Computed properties of ZnGeSn2P4 (I-4)

ZnGeSn2P4 was derived from MgGeSi2N4 (I-4; itself made from MgSiN2 by substitution) by replacing N by P, then replacing Mg by Zn, then replacing Si by Sn.

Method
PBE: plane-wave DFT (GPAW), gave the structure
PET-MAD-S 1.6: machine-learned potential, relaxed for itself

Computing times, on virtual CPUs of a shared server
Method | k-points | One run
PBE (GPAW) | 9×9×9 | 2.8 min on 8 CPUs
PET-MAD-S 1.6 | n/a | under 1 s on 1 CPU
One run is the wall time to compute the 8-atom cell from scratch, at fixed geometry with those k-points, plus any analysis of its bands, orbitals and charges, which differs between methods.

A machine-learned potential finds that this structure, once disturbed, distorts and gains at least 34 meV per atom. The density of states is a broadened average over interpolated bands, and can be 20% or more from the value at the Fermi level itself. The formation energy's elemental references include orthorhombic P.

Properties
Property | Method and value
Formation energy (eV/atom) | PBE gives 0.014, PET-MAD-S 1.6 gives 0.017
Volume per atom (Å³) | PBE gives 24.18, PET-MAD-S 1.6 gives 23.29
Density of states at E_F (states/eV per atom) | PBE gives 0.46

It has no band gap in PBE.

Stability
At 0 K, PET-MAD-S 1.6 finds it unstable against strain.

Structure
data_ZnGeSn2P4
_symmetry_space_group_name_H-M 'I-4'
_symmetry_Int_Tables_number 82
_cell_length_a 6.069
_cell_length_b 6.069
_cell_length_c 10.502
_cell_angle_alpha 90
_cell_angle_beta 90
_cell_angle_gamma 90
loop_
_atom_site_label
_atom_site_fract_x
_atom_site_fract_y
_atom_site_fract_z
P1 0.2468 0.2782 0.3741
Zn1 0 0 0
Sn1 0.5 0 0.25
Sn2 0 0 0.5
Ge1 0 0.5 0.25